Crystal record: Hg6S5Se (P-3m1)

This crystal was modelled from Pb6S5Se (P-3m1; itself made from PbS by substitution) by replacing Pb by Hg.

PBEsol: plane-wave DFT (VASP), gave the structure
MACE-MPA-0: machine-learned potential, relaxed for itself

Computing times, on virtual CPUs of a shared server
Method | k-points | One run
PBEsol (VASP) | 8×8×2 | 3.9 min on 2 CPUs
MACE-MPA-0 | n/a | under 1 s on 1 CPU
One run is the wall time to compute the 12-atom cell from scratch, at fixed geometry with those k-points, plus any analysis of its bands, orbitals and charges, which differs between methods.

A machine-learned potential finds that this structure, once disturbed, distorts and gains at least 101 meV per atom. The density of states is a broadened average over interpolated bands, and can be 20% or more from the value at the Fermi level itself. The orbitals' densities at the program's own Fermi level add up to more than the PBEsol density of states. Two such values in three are over 10% too low, and some by half. The formation energy's elemental references include the S8 molecule.

The crystal is trigonal (P-3m1). Its primitive cell in POSCAR format:
Hg6S5Se
1.0
1.9422 0 3.364
1.9422 0 -3.364
0 19.1018 0
S Se Hg
5 1 6
Direct
0.6667 0.3333 0.8293
0.3333 0.6667 0.6647
0 0 0.5
0.6667 0.3333 0.3353
0.3333 0.6667 0.1707
0 0 0
0.6667 0.3333 0.0896
0.3333 0.6667 0.9104
0 0 0.7458
0.6667 0.3333 0.5819
0.3333 0.6667 0.4181
0 0 0.2542

Method | Formation energy (eV/atom) | Volume per atom (Å³) | Density of states within 0.4 eV of E_F (states/eV per atom)
PBEsol | −0.063 | 20.80 | 0.32
MACE-MPA-0 | 0.019 | 22.33 | n/a

It has no band gap in PBEsol. With 11×11×3 k-points in place of 8×8×2, PBEsol gives a density of states within 0.4 eV of E_F of 0.37 states/eV per atom.

At 0 K, MACE-MPA-0 finds it unstable, with imaginary vibration at the zone centre (down to 133i cm⁻¹).